Crystal record: La4Ni6Au2SiGe7 (I-42m)

La4Ni6Au2SiGe7 was derived from La2Ni3PtGe4 (P-4m2) by replacing 12.5% of the Ge by Si in an ordered pattern, then replacing Pt by Au.

We optimised the atoms and lattice with plane-wave r2SCAN, keeping the symmetry. For comparison we relaxed it with the hybrid HSE06 and PBEsol.

Computing times, on virtual CPUs of a shared AMD EPYC server
Method | k-points | One run
r2SCAN | 5×5×5 | 2.3 min on 2 CPUs
PBEsol | 5×5×5 | 1.9 min on 1 CPU
r2SCAN+rVV10 | 5×5×5 | 75 s on 2 CPUs
HSE06 | 5×5×5 | 4.2 min on 16 CPUs
One run is the wall time to compute the 20-atom cell from scratch, at fixed geometry with those k-points, plus any analysis of its bands, orbitals and charges, which differs between methods.

The properties listed below are for a state with no moment on Ni. HSE06 tends to make a metal's bands too wide and its moments too large, so a GGA is often nearer to measurement. The density of states is a broadened average over interpolated bands, and can be 20% or more from the value at the Fermi level itself.

Method | Formation energy (eV/atom) | Volume per atom (Å³) | Bulk modulus (GPa) | Density of states within 0.4 eV of E_F (states/eV per atom)
r2SCAN | −0.703 | 17.80 | 119 | 0.53
HSE06 | −0.734 | 17.71 | n/a | 0.38
PBEsol | −0.738 | 17.35 | 125 | 0.56

It has no band gap in r2SCAN. It has none in HSE06 either.

At 0 K, PBEsol finds no imaginary vibration at the zone centre.

The crystal is tetragonal (I-42m). Its primitive cell in extended XYZ format, in Å:
20
Lattice="-4.2399 4.2399 0 -4.2399 -4.2399 0 4.2399 0 9.9009" pbc="T T T"
Ni 0 0 0
Ni -4.24 0 0
Ni 0.045 2.12 6.07
Ni -0.045 -2.12 6.07
Ni -6.36 0.045 3.831
Ni -2.12 -0.045 3.831
Si -2.12 -2.12 4.95
Ge -2.12 2.12 4.95
Ge 0 0 4.95
Ge -4.24 0 4.95
Ge 0.004 2.12 8.474
Ge -0.004 -2.12 8.474
Ge -6.36 0.004 1.427
Ge -2.12 -0.004 1.427
La -4.239 -2.12 2.548
La -4.241 2.12 2.548
La 2.12 0.001 7.353
La -2.12 -0.001 7.353
Au -2.12 2.12 9.896
Au -2.12 2.12 0.005